InB3Sb4 (Pmm2)

InB3Sb4 was modelled from InAl3Sb4 (Pmm2; itself made from AlSb by substitution) by replacing Al by B.

PBE: plane-wave DFT (VASP), gave the structure
PET-OMAD-S: machine-learned potential, relaxed for itself

Computing times, on virtual CPUs of a shared server
Method | k-points | One run
PBE (VASP) | 8×4×6 | 2.7 min on 1 CPU
rSCAN (VASP) | 8×4×6 | 4.1 min on 2 CPUs
PET-OMAD-S | n/a | under 1 s on 1 CPU
One run is the wall time to compute the 8-atom cell from scratch, at fixed geometry with those k-points, plus any analysis of its bands, orbitals and charges, which differs between methods.

The density of states is a broadened average over interpolated bands, and can be 20% or more from the value at the Fermi level itself.

The crystal is orthorhombic (Pmm2). Its primitive cell in POSCAR format:
InB3Sb4
1.0
0 0 -3.8159
8.1413 0 0
0 -5.6508 0
B In Sb
3 1 4
Direct
0.5 0.7225 0.505
0 0.5 0.007
0.5 0.2775 0.505
0 0 0.0132
0.5 0 0.6546
0 0.7121 0.2719
0.5 0.5 0.7714
0 0.2879 0.2719

At 0 K, PET-OMAD-S finds no imaginary vibration in a supercell of 32 atoms. In PBE it is unstable against its elements.

Method | Formation energy (eV/atom) | Volume per atom (Å³) | Bulk modulus (GPa) | Density of states at E_F (states/eV per atom)
PBE | 0.432 | 21.94 | n/a | 0.17
PET-OMAD-S | 0.398 | 21.08 | 80 | n/a

It has no band gap in PBE.